Magnetic moments of Mn3Pt5SnSb (R-3m)

The starting structure is that of Mn3Pd5Sn2 (R-3m), with Pd replaced by Pt, and the Sn on one of its sites replaced by Sb.

Method
VASP relaxed the atoms and the lattice in PBE, with PBE PAW potentials (Mn_pv, Sn_d, Sb, Pt), a 520 eV cutoff, Gaussian smearing of 0.1 eV and 7×7×7 k-points along the computed cell's own vectors. The spins are collinear and spin–orbit coupling is left out, so no moment has an orbital part. An atom's moment is the part within a sphere round it, so the atoms' moments needn't add up to the cell's. In a test, such moments on V to Ni lay typically 0.2 to 0.4 μB from measured ordered moments. In a test, a search of spin orders like the one below ended with antiparallel spins for three in four known antiferromagnets, and with parallel ones for seven in eight ferromagnets.

Computing times, on virtual CPUs of a shared server
Method | k-points | Work | Runs | Total CPU time
PBE (VASP) | 7×7×7 | 1 cell of 20 atoms, relaxed | 6 | 16 h
A total includes any relaxation, mostly from another method's geometry, and further runs for band edges, spin states, other properties or references, whose cells and meshes can differ.

A machine-learned potential finds that the relaxed structure, once disturbed, distorts and gains about 40 meV per atom or more. The PBE formation energy is against the pure elements, each relaxed by the same method, and has no fitted corrections. In a test on known compounds, such values lay typically 0.05 eV per atom from measured enthalpies, and over 0.18 in one case of ten. It doesn't show whether the crystal is stable against other compounds.

Structure
The crystal is trigonal (R-3m). Its 20-atom cell in fractional coordinates:
a, b, c = 4.523, 4.523, 19.019 Å; α, β, γ = 90°, 96.83°, 120°
Mn 0.1986 0.0993 0.2979
Mn 0.8014 0.9007 0.7021
Mn 0 0.5 0.5
Mn 0.3973 0.6987 0.096
Mn 0.6027 0.3013 0.904
Mn 0 0 0
Sn 0.3981 0.1991 0.5972
Sn 0.6019 0.8009 0.4028
Sb 0.2024 0.6012 0.8036
Sb 0.7976 0.3988 0.1964
Pt 0.5042 0.7521 0.2563
Pt 0.1007 0.5504 0.6511
Pt 0.2972 0.1486 0.4458
Pt 0.6958 0.3479 0.0437
Pt 0.9071 0.9535 0.8606
Pt 0.0929 0.0465 0.1394
Pt 0.7028 0.8514 0.5542
Pt 0.8993 0.4496 0.3489
Pt 0.3042 0.6521 0.9563
Pt 0.4958 0.2479 0.7437

Spin moments in μB, in the same order of atoms:
PBE: 3.88 3.88 3.85 3.90 3.90 3.87 −0.02 −0.02 0.00 0.00 0.09 0.09 0.05 0.28 0.14 0.14 0.05 0.09 0.28 0.09

Results
Property | Method and value
Net spin moment of the 20-atom cell | PBE gives 25.65 μB
Formation energy | PBE gives −0.273 eV/atom
Volume | PBE gives 16.69 Å³ per atom

In PBE the state given has parallel spins, and no gap or one of under 0.1 eV. Its spins started with sizes of 4 μB on Mn. The crystal was first relaxed from a start with parallel spins, and two other patterns of signs were then tried at that geometry. The first state is the one given. The nearest other had antiparallel spins that don't cancel, with a net moment of 17.44 μB for this cell, and lay 14 meV per atom of Mn above it. An order that wasn't tried may lie lower. The relaxation kept the symmetry of the atoms and their starting spins. Any distortions of under 0.02 Å were then averaged out.